Relaxed structures: Li2PbTiSe4

In Li2PbTiSe4, every Ti atom was replaced by Zr or Hf. Each began in the structure of Li2PbTiSe4, and the atoms and the lattice relaxed within its symmetry.

Li2PbTiSe4 (Pmm2), unstable to distortion according to a learned potential, relaxed in PBE (CP2K):
{"group": "Pmm2", "cell": {"a": 3.888, "b": 5.3, "c": 9.081}, "sites": [["Li", "1a", 0, 0, 0.0525], ["Li", "1d", 0.5, 0.5, 0.8564], ["Pb", "1d", 0.5, 0.5, 0.3393], ["Se", "1b", 0, 0.5, 0.1087], ["Se", "1b", 0, 0.5, 0.6474], ["Se", "1c", 0.5, 0, 0.4732], ["Se", "1c", 0.5, 0, 0.8589], ["Ti", "1a", 0, 0, 0.6635]]}

Li2PbZrSe4 (Pmm2), relaxed in PBE (CP2K):
{"group": "Pmm2", "cell": {"a": 3.988, "b": 5.493, "c": 8.957}, "sites": [["Li", "1a", 0, 0, 0.065], ["Li", "1d", 0.5, 0.5, 0.8636], ["Pb", "1d", 0.5, 0.5, 0.3358], ["Se", "1b", 0, 0.5, 0.1043], ["Se", "1b", 0, 0.5, 0.6475], ["Se", "1c", 0.5, 0, 0.4542], ["Se", "1c", 0.5, 0, 0.8693], ["Zr", "1a", 0, 0, 0.6602]]}

Li2PbHfSe4 (Pmm2), relaxed in PBE (CP2K):
{"group": "Pmm2", "cell": {"a": 3.961, "b": 5.429, "c": 9.102}, "sites": [["Hf", "1a", 0, 0, 0.6616], ["Li", "1a", 0, 0, 0.0603], ["Li", "1d", 0.5, 0.5, 0.8611], ["Pb", "1d", 0.5, 0.5, 0.3337], ["Se", "1b", 0, 0.5, 0.1045], ["Se", "1b", 0, 0.5, 0.6509], ["Se", "1c", 0.5, 0, 0.4625], ["Se", "1c", 0.5, 0, 0.8655]]}

Li2PbZrSe4 (Pmm2), held on the lattice of Li2PbTiSe4, relaxed in PBEsol (VASP):
{"group": "Pmm2", "cell": {"a": 3.794, "b": 5.277, "c": 8.725}, "sites": [["Li", "1a", 0, 0, 0.0766], ["Li", "1d", 0.5, 0.5, 0.8623], ["Pb", "1d", 0.5, 0.5, 0.3326], ["Se", "1b", 0, 0.5, 0.0959], ["Se", "1b", 0, 0.5, 0.6418], ["Se", "1c", 0.5, 0, 0.449], ["Se", "1c", 0.5, 0, 0.8778], ["Zr", "1a", 0, 0, 0.6639]]}

Li2PbZrSe4 (Pmm2), held on the lattice of Li2PbTiSe4, relaxed in PBE (CP2K):
{"group": "Pmm2", "cell": {"a": 3.888, "b": 5.299, "c": 9.086}, "sites": [["Li", "1a", 0, 0, 0.0623], ["Li", "1d", 0.5, 0.5, 0.8615], ["Pb", "1d", 0.5, 0.5, 0.3295], ["Se", "1b", 0, 0.5, 0.1007], ["Se", "1b", 0, 0.5, 0.6493], ["Se", "1c", 0.5, 0, 0.4584], ["Se", "1c", 0.5, 0, 0.8735], ["Zr", "1a", 0, 0, 0.6647]]}
